Relaxed structures: Ti2TaCo3

The amount of Nb in Ti2TaCo3 was varied, by putting it in place of one Ta atom (11-fold site) in cells of 36 and 24 atoms. In each cell the atoms and the lattice relaxed.

Nb substituting for Ta (11-fold site) in Ti2TaCo3 (Cm), 16.7% Nb, relaxed in r2SCAN:
36
Lattice="-7.7353 0 -0.0093 0.1223 -5.5021 5.6535 0.1223 5.5021 5.6535" pbc="T T T"
Ti -6.421 0.002 0.749
Ta -3.077 -0.001 1.064
Co -6.676 -1.834 2.813
Co -2.889 -1.834 2.801
Co -0.829 0.002 2.79
Co -6.688 1.836 2.807
Co -2.892 1.835 2.794
Ti -5.087 0.027 3.086
Ti -2.838 -3.67 4.518
Ti -0.729 -1.834 4.474
Ti -2.838 0.002 4.518
Ti -0.742 1.837 4.49
Ti -2.84 3.668 4.526
Co -4.641 -1.834 4.682
Co -4.604 1.849 4.708
Co -6.813 -3.669 4.785
Co -6.813 0.001 4.785
Co -6.796 3.668 4.79
Ti -6.302 -1.834 6.397
Ti -6.299 1.832 6.402
Co -4.702 -3.669 6.571
Co -4.702 0.001 6.571
Co -4.701 3.668 6.589
Nb -2.957 -1.834 6.7
Ta -2.954 1.835 6.718
Ta -0.744 -3.664 6.817
Ta -0.744 -0.004 6.817
Ta -0.739 3.668 6.817
Co -2.77 -0.001 8.447
Co -0.706 1.832 8.444
Co -0.705 -1.834 8.454
Co -6.566 -0.002 8.461
Ti -4.961 -1.834 8.728
Ti -4.965 1.807 8.74
Ti -0.62 -0.003 10.144
Co -4.481 -0.015 10.362

Nb substituting for Ta (11-fold site) in Ti2TaCo3 (Cm), 16.7% Nb, relaxed in PBEsol:
36
Lattice="-7.713 0 0 0.1152 -5.4368 5.637 0.1152 5.4368 5.637" pbc="T T T"
Ti -6.419 0.005 0.762
Ta -3.069 0 1.056
Co -6.664 -1.812 2.792
Co -2.894 -1.812 2.809
Co -0.833 0.001 2.801
Co -6.671 1.813 2.793
Co -2.896 1.811 2.808
Ti -5.059 0.012 3.067
Ti -2.838 -3.623 4.508
Ti -0.735 -1.812 4.483
Ti -2.838 -0.002 4.508
Ti -0.745 1.809 4.496
Ti -2.836 3.625 4.512
Co -4.641 -1.812 4.68
Co -4.621 1.818 4.695
Co -6.766 -3.624 4.752
Co -6.766 0 4.752
Co -6.759 3.625 4.758
Ti -6.304 -1.812 6.397
Ti -6.303 1.808 6.399
Co -4.693 -3.624 6.568
Co -4.693 -0.001 6.568
Co -4.695 3.625 6.573
Nb -2.956 -1.812 6.687
Ta -2.954 1.812 6.693
Ta -0.753 -3.619 6.795
Ta -0.753 -0.006 6.795
Ta -0.748 3.625 6.79
Co -6.555 -0.001 8.43
Co -2.781 0.001 8.445
Co -0.717 1.811 8.438
Co -0.713 -1.812 8.451
Ti -4.942 -1.812 8.701
Ti -4.943 1.8 8.704
Ti -0.629 0.003 10.133
Co -4.505 -0.005 10.332

Nb substituting for Ta (11-fold site) in Ti2TaCo3 (Cm), 25% Nb, relaxed in r2SCAN:
24
Lattice="-0.1238 1.8306 -5.6571 0.0001 7.3218 -0.0001 7.7458 3.661 0.0111" pbc="T T T"
Ti 1.184 5.494 -4.888
Ti 1.193 9.15 -4.909
Co 2.79 3.659 -4.719
Co 2.794 7.324 -4.722
Nb 4.536 5.488 -4.596
Ta 4.547 9.156 -4.583
Ta 6.756 7.311 -4.485
Ta 6.756 10.994 -4.477
Co 4.728 7.321 -2.851
Co 6.788 9.149 -2.86
Co 0.925 3.665 -2.842
Co 4.726 3.662 -2.842
Co 6.799 5.495 -2.837
Co 0.929 7.318 -2.841
Ti 2.537 5.493 -2.561
Ti 2.527 9.151 -2.568
Ti 6.89 3.654 -1.171
Ti 4.782 5.496 -1.119
Ti 6.884 7.329 -1.148
Ti 4.776 9.148 -1.127
Co 2.983 3.658 -0.951
Co 0.809 1.835 -0.856
Co 0.811 5.487 -0.861
Co 3.016 7.324 -0.938

Nb substituting for Ta (11-fold site) in Ti2TaCo3 (Cm), 25% Nb, relaxed in PBEsol:
24
Lattice="-0.1159 1.8098 -5.6372 0.0006 7.2395 0 7.722 3.6203 0.0011" pbc="T T T"
Ti 1.174 5.432 -4.867
Ti 1.18 9.047 -4.88
Co 2.79 3.619 -4.702
Co 2.794 7.24 -4.704
Nb 4.531 5.428 -4.589
Ta 4.538 9.052 -4.578
Ta 6.738 7.231 -4.484
Ta 6.737 10.868 -4.477
Co 0.928 3.623 -2.846
Co 4.705 3.621 -2.824
Co 6.78 5.433 -2.821
Co 0.93 7.236 -2.847
Co 4.708 7.238 -2.829
Co 6.772 9.047 -2.836
Ti 2.549 5.431 -2.572
Ti 2.541 9.049 -2.575
Ti 6.869 3.616 -1.154
Ti 4.767 5.433 -1.124
Ti 6.864 7.244 -1.135
Ti 4.764 9.047 -1.13
Co 2.961 3.619 -0.952
Co 0.84 1.812 -0.88
Co 0.839 5.427 -0.885
Co 2.982 7.241 -0.943
